Relaxed structures: In5AlP4Sb2

One point defect at a time was put into In5AlP4Sb2: P vacancy (site 1 of 4); Al-on-Sb antisite (site 2 of 2). The perfect cell has 36 atoms. Its lattice was held, and the atoms relaxed.

A neutral P vacancy (site 1 of 4) in In5AlP4Sb2 (P3m1), 36-atom cell, relaxed in r2SCAN:
{"group": "P31m", "cell": {"a": 7.397, "c": 21.084}, "sites": [["Al", "1a", 0, 0, 0.6553], ["Al", "2b", "1/3", "2/3", 0.6551], ["In", "1a", 0, 0, 0.2594], ["In", "2b", "1/3", "2/3", 0.1791], ["In", "3c", 0, 0.3343, 0.8088], ["In", "3c", 0, 0.3346, 0.3356], ["In", "3c", 0, 0.666, 0.4993], ["In", "3c", 0, 0.6707, 0.0059], ["P", "1a", 0, 0, 0.7691], ["P", "2b", "1/3", "2/3", 0.3006], ["P", "2b", "1/3", "2/3", 0.7686], ["P", "3c", 0, 0.3309, 0.459], ["P", "3c", 0, 0.6662, 0.6236], ["Sb", "3c", 0, 0.3356, 0.9451], ["Sb", "3c", 0, 0.7238, 0.1398]]}

A neutral P vacancy (site 1 of 4) in In5AlP4Sb2 (P3m1), 36-atom cell, relaxed in PBEsol:
{"group": "P31m", "cell": {"a": 7.362, "c": 20.97}, "sites": [["Al", "1a", 0, 0, 0.6549], ["Al", "2b", "1/3", "2/3", 0.6547], ["In", "1a", 0, 0, 0.2614], ["In", "2b", "1/3", "2/3", 0.178], ["In", "3c", 0, 0.3343, 0.8088], ["In", "3c", 0, 0.3355, 0.3354], ["In", "3c", 0, 0.6661, 0.4992], ["In", "3c", 0, 0.67, 0.0065], ["P", "1a", 0, 0, 0.7693], ["P", "2b", "1/3", "2/3", 0.2999], ["P", "2b", "1/3", "2/3", 0.7687], ["P", "3c", 0, 0.331, 0.4589], ["P", "3c", 0, 0.6663, 0.6235], ["Sb", "3c", 0, 0.335, 0.9452], ["Sb", "3c", 0, 0.7305, 0.1404]]}

A neutral Al-on-Sb antisite (site 2 of 2) in In5AlP4Sb2 (P3m1), 36-atom cell, relaxed in r2SCAN:
{"group": "P31m", "cell": {"a": 7.397, "c": 21.084}, "sites": [["Al", "1a", 0, 0, 0.9335], ["Al", "3c", 0, 0.6656, 0.6578], ["In", "1a", 0, 0, 0.3471], ["In", "1a", 0, 0, 0.8095], ["In", "2b", "1/3", "2/3", 0.3468], ["In", "2b", "1/3", "2/3", 0.8078], ["In", "3c", 0, 0.3049, 0.9979], ["In", "3c", 0, 0.3332, 0.5063], ["In", "3c", 0, 0.6714, 0.1885], ["P", "1a", 0, 0, 0.4677], ["P", "2b", "1/3", "2/3", 0.4676], ["P", "3c", 0, 0.3327, 0.6278], ["P", "3c", 0, 0.6664, 0.7692], ["P", "3c", 0, 0.6668, 0.3085], ["Sb", "2b", "1/3", "2/3", 0.944], ["Sb", "3c", 0, 0.3372, 0.1306]]}

A neutral Al-on-Sb antisite (site 2 of 2) in In5AlP4Sb2 (P3m1), 36-atom cell, relaxed in PBEsol:
{"group": "P31m", "cell": {"a": 7.362, "c": 20.97}, "sites": [["Al", "1a", 0, 0, 0.9314], ["Al", "3c", 0, 0.6652, 0.6573], ["In", "1a", 0, 0, 0.3473], ["In", "1a", 0, 0, 0.8073], ["In", "2b", "1/3", "2/3", 0.3469], ["In", "2b", "1/3", "2/3", 0.8084], ["In", "3c", 0, 0.3019, 0.9979], ["In", "3c", 0, 0.3331, 0.5064], ["In", "3c", 0, 0.6732, 0.1888], ["P", "1a", 0, 0, 0.468], ["P", "2b", "1/3", "2/3", 0.4679], ["P", "3c", 0, 0.3325, 0.628], ["P", "3c", 0, 0.6656, 0.7692], ["P", "3c", 0, 0.6669, 0.3089], ["Sb", "2b", "1/3", "2/3", 0.9445], ["Sb", "3c", 0, 0.3386, 0.1304]]}
